Monoclinic HfVO4 from first principles

The starting structure is a calculated one from the Alexandria database (agm002364188).

How was it computed?
The geometry is from HSE06 (our DFT code, 420 eV cutoff) under symmetry constraints. Values from r2SCAN (our DFT code) and the machine-learned potential MACE-MPA-0 follow a separate relaxation.

Computing times, on virtual CPUs of a shared AMD EPYC server
Method | k-points | One run
HSE06 (our DFT code) | 7×7×4 | 86 s on 8 CPUs
r2SCAN (our DFT code) | 7×7×4 | 2 min on 2 CPUs
TASK (VASP) | 7×7×4 | not given
r2SCAN+rVV10 (our DFT code) | 7×7×4 | 1.9 min on 1 CPU
MACE-MPA-0 | n/a | under 1 s on 1 CPU
One run is the wall time to compute the 12-atom cell from scratch, at fixed geometry with those k-points, plus any analysis of its bands, orbitals and charges, which differs between methods.

Bulk HfVO4 was computed with parallel spins. At its relaxed geometry under PBEsol, the lower of two antiparallel starts ends within 15 meV per magnetic atom, so the true order is left open.

Where are the atoms?
Monoclinic, C2/m (No. 12), with a = 12.683 Å, b = 3.859 Å, c = 6.641 Å, β = 107.2°
O 4i (0.0609, 0, 0.879), 4i (0.1298, 0, 0.537), 4i (0.2652, 0, 0.142), 4i (0.6537, 0, 0.232)
V 4i (0.1955, 0, 0.792)
Hf 4i (0.1051, 0, 0.209)

Hf has 6 O at 2.01 to 2.20 Å; V has 6 O at 1.65 to 2.23 Å.

What does the calculation predict?
Property | HSE06 | r2SCAN | MACE-MPA-0
Band gap (eV) | 3.07 | 0.94 | n/a
Formation energy (eV/atom) | −3.100 | −3.161 | n/a
Spin moment per atom (μB) | 0.17 | 0.17 | n/a
Volume per atom (Å³) | 12.94 | 12.96 | 13.42
Bulk modulus (GPa) | n/a | n/a | 136
Shear modulus (GPa) | n/a | n/a | 47

PBEsol+DMFT in the program w2dynamics has no result, as its Monte Carlo chains stayed in different states.

What is known of its stability?
At 0 K, PBEsol in our DFT code finds no imaginary vibration at the zone centre.